Relaxed structures: Nb2PtGa3

Films of Nb2PtGa3 with (10-10) faces were cut to different thicknesses. Each has the bulk's composition, and bare surfaces. Indices refer to the conventional cell of the ordered crystal (P63/mmc). The in-plane lattice was held at the bulk's, and all atoms relaxed.

The (10-10) surface of Nb2PtGa3 (P63/mmc), 4.5 Å film, relaxed in r2SCAN:
12
Lattice="5.1717 0 0 0 8.0274 0 0 0 16.0939" pbc="T T F"
Ga 2.586 2.007 6.406
Nb 0 0.561 6.891
Nb 0 3.452 6.891
Ga 1.243 6.021 7.029
Ga 3.929 6.021 7.029
Pt 2.586 0 8.047
Pt 2.586 4.014 8.047
Ga 1.243 2.007 9.065
Ga 3.929 2.007 9.065
Nb 0 4.575 9.203
Nb 0 7.466 9.203
Ga 2.586 6.021 9.688

The (10-10) surface of Nb2PtGa3 (P63/mmc), 4.5 Å film, relaxed in PBEsol:
12
Lattice="5.1459 0 0 0 7.9875 0 0 0 16.0939" pbc="T T F"
Ga 2.573 1.997 6.422
Nb 0 0.574 6.915
Nb 0 3.419 6.915
Ga 1.239 5.991 6.991
Ga 3.906 5.991 6.991
Pt 2.573 0 8.047
Pt 2.573 3.994 8.047
Ga 1.239 1.997 9.102
Ga 3.906 1.997 9.102
Nb 0 4.568 9.179
Nb 0 7.413 9.179
Ga 2.573 5.991 9.672

The (10-10) surface of Nb2PtGa3 (P63/mmc), 8.9 Å film, relaxed in r2SCAN:
24
Lattice="5.1717 0 0 0 8.0274 0 0 0 20.5503" pbc="T T F"
Ga 2.586 2.007 6.279
Nb 0 0.636 6.904
Nb 0 3.378 6.904
Ga 1.182 6.021 7.154
Ga 3.99 6.021 7.154
Pt 2.586 4.057 7.887
Pt 2.586 7.984 7.887
Ga 1.298 2.007 8.886
Ga 3.874 2.007 8.886
Nb 0 4.556 9.549
Ga 2.586 6.021 9.503
Nb 0 7.485 9.549
Nb 2.586 0.542 11.001
Ga 0 2.007 11.047
Nb 2.586 3.471 11.001
Ga 1.288 6.021 11.664
Ga 3.884 6.021 11.664
Pt 0 0.043 12.663
Pt 0 3.971 12.663
Ga 1.404 2.007 13.396
Ga 3.768 2.007 13.396
Nb 2.586 4.649 13.647
Nb 2.586 7.392 13.647
Ga 0 6.021 14.271

The (10-10) surface of Nb2PtGa3 (P63/mmc), 8.9 Å film, relaxed in PBEsol:
24
Lattice="5.1459 0 0 0 7.9875 0 0 0 20.5503" pbc="T T F"
Ga 2.573 1.997 6.284
Nb 0 0.651 6.929
Nb 0 3.343 6.929
Ga 1.18 5.991 7.144
Ga 3.966 5.991 7.144
Pt 2.573 4.032 7.92
Pt 2.573 7.949 7.92
Ga 1.289 1.997 8.897
Ga 3.856 1.997 8.897
Ga 2.573 5.991 9.506
Nb 0 4.541 9.558
Nb 0 7.44 9.558
Nb 2.573 0.547 10.992
Ga 0 1.997 11.044
Nb 2.573 3.446 10.992
Ga 1.284 5.991 11.653
Ga 3.862 5.991 11.653
Pt 0 0.038 12.63
Pt 0 3.955 12.63
Ga 1.393 1.997 13.406
Ga 3.753 1.997 13.406
Nb 2.573 4.645 13.621
Nb 2.573 7.337 13.621
Ga 0 5.991 14.267

The (10-10) surface of Nb2PtGa3 (P63/mmc), 13.4 Å film, relaxed in r2SCAN:
36
Lattice="5.1717 0 0 0 8.0274 0 0 0 25.0067" pbc="T T F"
Ga 2.586 2.007 6.282
Nb 0 0.633 6.882
Nb 0 3.38 6.882
Ga 1.181 6.021 7.156
Ga 3.99 6.021 7.156
Pt 2.586 4.061 7.895
Pt 2.586 7.98 7.895
Ga 1.299 2.007 8.859
Ga 3.873 2.007 8.859
Nb 0 4.556 9.538
Ga 2.586 6.021 9.515
Nb 0 7.485 9.538
Nb 2.586 0.597 11.018
Ga 0 2.007 10.977
Nb 2.586 3.417 11.018
Ga 1.348 6.021 11.706
Ga 3.823 6.021 11.706
Pt 0 0 12.503
Pt 0 4.014 12.503
Ga 1.348 2.007 13.301
Ga 3.823 2.007 13.301
Nb 2.586 4.611 13.988
Ga 0 6.021 14.03
Nb 2.586 7.43 13.988
Nb 0 0.542 15.469
Ga 2.586 2.007 15.491
Nb 0 3.472 15.469
Ga 1.299 6.021 16.148
Ga 3.873 6.021 16.148
Pt 2.586 0.047 17.112
Pt 2.586 3.967 17.112
Ga 1.181 2.007 17.851
Ga 3.99 2.007 17.851
Nb 0 4.647 18.125
Nb 0 7.394 18.125
Ga 2.586 6.021 18.724

The (10-10) surface of Nb2PtGa3 (P63/mmc), 13.4 Å film, relaxed in PBEsol:
36
Lattice="5.1459 0 0 0 7.9875 0 0 0 25.0067" pbc="T T F"
Ga 2.573 1.997 6.297
Nb 0 0.64 6.92
Nb 0 3.354 6.92
Ga 1.18 5.991 7.159
Ga 3.966 5.991 7.159
Pt 2.573 4.038 7.938
Pt 2.573 7.944 7.938
Ga 1.292 1.997 8.879
Ga 3.854 1.997 8.879
Ga 2.573 5.991 9.531
Nb 0 4.54 9.553
Nb 0 7.442 9.553
Nb 2.573 0.592 11.027
Ga 0 1.997 10.981
Nb 2.573 3.402 11.027
Ga 1.344 5.991 11.709
Ga 3.802 5.991 11.709
Pt 0 0 12.503
Pt 0 3.994 12.503
Ga 1.344 1.997 13.297
Ga 3.802 1.997 13.297
Nb 2.573 4.585 13.979
Ga 0 5.991 14.026
Nb 2.573 7.396 13.979
Nb 0 0.546 15.454
Ga 2.573 1.997 15.475
Nb 0 3.448 15.454
Ga 1.292 5.991 16.128
Ga 3.854 5.991 16.128
Pt 2.573 0.044 17.069
Pt 2.573 3.95 17.069
Ga 1.18 1.997 17.848
Ga 3.966 1.997 17.848
Nb 0 4.634 18.087
Nb 0 7.348 18.087
Ga 2.573 5.991 18.71
